Relaxed structures: Pb4SnSe2Te3

Films of Pb4SnSe2Te3 were cut with (010) or (100) faces. Each has the bulk's composition, and bare surfaces. Indices refer to the conventional cell of the ordered crystal (Imm2). The in-plane lattice was held at the bulk's, and all atoms relaxed.

The (100) surface of Pb4SnSe2Te3 (Imm2), 8.9 Å film, relaxed in HSE06:
40
Lattice="22.4622 0 0 0 6.3829 0 0 0 19.6423" pbc="T T F"
Te 2.255 3.191 6.285
Te 11.061 3.191 6.316
Te 15.829 3.191 6.284
Pb 2.194 0 6.539
Se 6.815 3.191 6.539
Se 20.21 3.191 6.527
Pb 6.827 0 6.627
Pb 11.105 0 6.639
Pb 15.892 0 6.595
Sn 20.125 0 6.69
Pb 4.539 3.191 8.338
Sn 8.865 3.191 8.34
Pb 13.479 3.191 8.268
Pb 22.4 3.191 8.341
Pb 18.092 3.191 8.389
Se 8.939 0 8.504
Se 18.062 0 8.489
Te 4.482 0 8.58
Te 13.51 0 8.558
Te 22.403 0 8.608
Te 11.172 3.191 11.035
Te 2.279 3.191 11.085
Te 15.713 3.191 11.063
Se 20.17 3.191 11.138
Se 6.831 3.191 11.153
Pb 6.861 0 11.253
Pb 11.169 0 11.302
Pb 15.77 0 11.305
Sn 20.096 0 11.302
Pb 2.248 0 11.374
Pb 4.661 3.191 13.047
Sn 8.893 3.191 12.953
Pb 18.058 3.191 13.015
Pb 22.336 3.191 13.004
Se 8.979 0 13.116
Se 18.046 0 13.104
Pb 13.425 3.191 13.104
Te 22.292 0 13.327
Te 4.598 0 13.358
Te 13.486 0 13.357

The (100) surface of Pb4SnSe2Te3 (Imm2), 8.9 Å film, relaxed in PBEsol:
40
Lattice="22.2 0 0 0 6.3096 0 0 0 19.6423" pbc="T T F"
Te 2.226 3.155 6.323
Te 15.651 3.155 6.325
Te 10.93 3.155 6.366
Pb 2.166 0 6.617
Se 6.747 3.155 6.569
Se 19.959 3.155 6.55
Pb 6.764 0 6.721
Pb 10.975 0 6.734
Pb 15.714 0 6.708
Sn 19.87 0 6.796
Pb 13.321 3.155 8.312
Pb 4.501 3.155 8.379
Sn 8.763 3.155 8.425
Pb 22.132 3.155 8.382
Pb 17.873 3.155 8.455
Se 8.848 0 8.639
Te 4.426 0 8.667
Te 13.35 0 8.662
Se 17.841 0 8.654
Te 22.143 0 8.712
Te 11.043 3.155 10.93
Te 2.25 3.155 10.981
Se 6.741 3.155 10.988
Te 15.526 3.155 10.975
Se 19.948 3.155 11.004
Pb 6.773 0 11.188
Sn 19.863 0 11.218
Pb 2.221 0 11.33
Pb 11.032 0 11.261
Pb 15.601 0 11.264
Sn 8.77 3.155 12.846
Pb 4.614 3.155 12.934
Pb 17.864 3.155 12.921
Pb 22.075 3.155 12.909
Pb 13.266 3.155 13.025
Se 8.859 0 13.092
Se 17.847 0 13.073
Te 4.551 0 13.317
Te 13.326 0 13.32
Te 22.03 0 13.276

The (100) surface of Pb4SnSe2Te3 (Imm2), 8.9 Å film, relaxed in r2SCAN:
40
Lattice="22.4999 0 0 0 6.3955 0 0 0 19.6423" pbc="T T F"
Te 2.262 3.198 6.291
Te 11.074 3.198 6.304
Te 15.863 3.198 6.277
Pb 2.197 0 6.538
Se 6.824 3.198 6.54
Se 20.245 3.198 6.531
Pb 6.84 0 6.622
Pb 11.118 0 6.63
Pb 15.926 0 6.588
Sn 20.153 0 6.69
Sn 8.878 3.198 8.336
Pb 13.501 3.198 8.258
Pb 4.553 3.198 8.35
Pb 18.123 3.198 8.398
Pb 22.437 3.198 8.351
Se 8.954 0 8.51
Te 13.532 0 8.55
Se 18.089 0 8.497
Te 4.495 0 8.584
Te 22.436 0 8.613
Te 11.186 3.198 11.03
Te 2.282 3.198 11.093
Se 6.839 3.198 11.145
Te 15.745 3.198 11.059
Se 20.204 3.198 11.133
Pb 6.873 0 11.244
Pb 11.187 0 11.291
Pb 15.803 0 11.292
Sn 20.128 0 11.306
Pb 2.251 0 11.384
Sn 8.903 3.198 12.952
Pb 18.09 3.198 13.02
Pb 22.368 3.198 13.012
Se 8.995 0 13.111
Se 18.074 0 13.103
Pb 4.676 3.198 13.055
Pb 13.447 3.198 13.104
Te 22.324 0 13.338
Te 4.613 0 13.365
Te 13.512 0 13.352
